Relaxed structures: MgY2Ni4Si3

Biaxial strain was applied to MgY2Ni4Si3 in the (110) plane. Positive strain is tensile. Indices refer to the conventional cell of the ordered crystal (P-4m2). The atoms and the rest of the lattice relaxed, so that the only stress is the imposed one.

MgY2Ni4Si3 (P-4m2), +0.5% biaxial strain in the (110) plane, relaxed in r2SCAN (VASP):
{"group": "C222", "cell": {"a": 5.614, "b": 5.67, "c": 9.698}, "sites": [["Mg", "2a", 0, 0, 0], ["Ni", "2c", 0, 0.5, 0.5], ["Ni", "2d", 0, 0, 0.5], ["Ni", "4k", 0.25, 0.25, 0.8569], ["Si", "2b", 0, 0.5, 0], ["Si", "4k", 0.25, 0.25, 0.6237], ["Y", "4k", 0.25, 0.25, 0.2598]]}

MgY2Ni4Si3 (P-4m2), +0.5% biaxial strain in the (110) plane, relaxed in PBEsol (VASP):
{"group": "C222", "cell": {"a": 5.58, "b": 5.636, "c": 9.674}, "sites": [["Mg", "2a", 0, 0, 0], ["Ni", "2c", 0, 0.5, 0.5], ["Ni", "2d", 0, 0, 0.5], ["Ni", "4k", 0.25, 0.25, 0.8565], ["Si", "2b", 0, 0.5, 0], ["Si", "4k", 0.25, 0.25, 0.6239], ["Y", "4k", 0.25, 0.25, 0.2602]]}

MgY2Ni4Si3 (P-4m2), +1% biaxial strain in the (110) plane, relaxed in r2SCAN (VASP):
{"group": "C222", "cell": {"a": 5.588, "b": 5.698, "c": 9.747}, "sites": [["Mg", "2a", 0, 0, 0], ["Ni", "2c", 0, 0.5, 0.5], ["Ni", "2d", 0, 0, 0.5], ["Ni", "4k", 0.25, 0.25, 0.8564], ["Si", "2b", 0, 0.5, 0], ["Si", "4k", 0.25, 0.25, 0.6235], ["Y", "4k", 0.25, 0.25, 0.2598]]}

MgY2Ni4Si3 (P-4m2), +1% biaxial strain in the (110) plane, relaxed in PBEsol (VASP):
{"group": "C222", "cell": {"a": 5.554, "b": 5.664, "c": 9.722}, "sites": [["Mg", "2a", 0, 0, 0], ["Ni", "2c", 0, 0.5, 0.5], ["Ni", "2d", 0, 0, 0.5], ["Ni", "4k", 0.25, 0.25, 0.8559], ["Si", "2b", 0, 0.5, 0], ["Si", "4k", 0.25, 0.25, 0.6237], ["Y", "4k", 0.25, 0.25, 0.2603]]}

MgY2Ni4Si3 (P-4m2), +1.5% biaxial strain in the (110) plane, relaxed in r2SCAN (VASP):
{"group": "C222", "cell": {"a": 5.563, "b": 5.726, "c": 9.795}, "sites": [["Mg", "2a", 0, 0, 0], ["Ni", "2c", 0, 0.5, 0.5], ["Ni", "2d", 0, 0, 0.5], ["Ni", "4k", 0.25, 0.25, 0.8558], ["Si", "2b", 0, 0.5, 0], ["Si", "4k", 0.25, 0.25, 0.6232], ["Y", "4k", 0.25, 0.25, 0.2599]]}

MgY2Ni4Si3 (P-4m2), +1.5% biaxial strain in the (110) plane, relaxed in PBEsol (VASP):
{"group": "C222", "cell": {"a": 5.529, "b": 5.692, "c": 9.77}, "sites": [["Mg", "2a", 0, 0, 0], ["Ni", "2c", 0, 0.5, 0.5], ["Ni", "2d", 0, 0, 0.5], ["Ni", "4k", 0.25, 0.25, 0.8554], ["Si", "2b", 0, 0.5, 0], ["Si", "4k", 0.25, 0.25, 0.6234], ["Y", "4k", 0.25, 0.25, 0.2604]]}

MgY2Ni4Si3 (P-4m2), +1.5% biaxial strain in the (110) plane, other dimensions held, relaxed in r2SCAN (VASP):
{"group": "C222", "cell": {"a": 5.642, "b": 5.726, "c": 9.795}, "sites": [["Mg", "2a", 0, 0, 0], ["Ni", "2c", 0, 0.5, 0.5], ["Ni", "2d", 0, 0, 0.5], ["Ni", "4k", 0.25, 0.25, 0.856], ["Si", "2b", 0, 0.5, 0], ["Si", "4k", 0.25, 0.25, 0.623], ["Y", "4k", 0.25, 0.25, 0.2605]]}

MgY2Ni4Si3 (P-4m2), +1.5% biaxial strain in the (110) plane, other dimensions held, relaxed in PBEsol (VASP):
{"group": "C222", "cell": {"a": 5.608, "b": 5.692, "c": 9.77}, "sites": [["Mg", "2a", 0, 0, 0], ["Ni", "2c", 0, 0.5, 0.5], ["Ni", "2d", 0, 0, 0.5], ["Ni", "4k", 0.25, 0.25, 0.8556], ["Si", "2b", 0, 0.5, 0], ["Si", "4k", 0.25, 0.25, 0.6232], ["Y", "4k", 0.25, 0.25, 0.2611]]}
